Relaxed structures: ScAlN2

Shear strain was applied to ScAlN2 between [1-100] and [0001]. The strain is the decrease of the right angle between them, in hundredths of a radian. Indices refer to the conventional cell of the ordered crystal (P-3m1). On the cubic axes of the simpler crystal in which Al and Sc aren't told apart, [0001] is of the type <111> and [1-100] is of the type <211>. Only the atoms relaxed in the strained cells.

ScAlN2 (P-3m1), +1.8% shear strain between [1-100] and [0001], relaxed in PBEsol (ABINIT):
{"group": "C2/m", "cell": {"a": 5.227, "b": 3.018, "c": 14.797, "beta": 91.03}, "sites": [["Al", "2c", 0, 0, 0.5], ["Al", "4i", 0.1682, 0.5, 0.3432], ["N", "4i", 0.0024, 0, 0.2672], ["N", "4i", 0.1664, 0.5, 0.5782], ["N", "4i", 0.1675, 0.5, 0.089], ["Sc", "2a", 0, 0, 0], ["Sc", "4i", 0.1646, 0.5, 0.8219]]}

ScAlN2 (P-3m1), +3.6% shear strain between [1-100] and [0001], relaxed in PBEsol (ABINIT):
{"group": "C2/m", "cell": {"a": 5.227, "b": 3.018, "c": 14.799, "beta": 92.06}, "sites": [["Al", "2c", 0, 0, 0.5], ["Al", "4i", 0.1696, 0.5, 0.3432], ["N", "4i", 0.0045, 0, 0.2672], ["N", "4i", 0.1663, 0.5, 0.5781], ["N", "4i", 0.1683, 0.5, 0.089], ["Sc", "2a", 0, 0, 0], ["Sc", "4i", 0.1627, 0.5, 0.822]]}

ScAlN2 (P-3m1), +5.4% shear strain between [1-100] and [0001], relaxed in PBEsol (ABINIT):
{"group": "C2/m", "cell": {"a": 5.228, "b": 3.018, "c": 14.802, "beta": 93.09}, "sites": [["Al", "2c", 0, 0, 0.5], ["Al", "4i", 0.1708, 0.5, 0.3431], ["N", "4i", 0.0063, 0, 0.2671], ["N", "4i", 0.1663, 0.5, 0.5781], ["N", "4i", 0.1689, 0.5, 0.0889], ["Sc", "2a", 0, 0, 0], ["Sc", "4i", 0.1609, 0.5, 0.822]]}
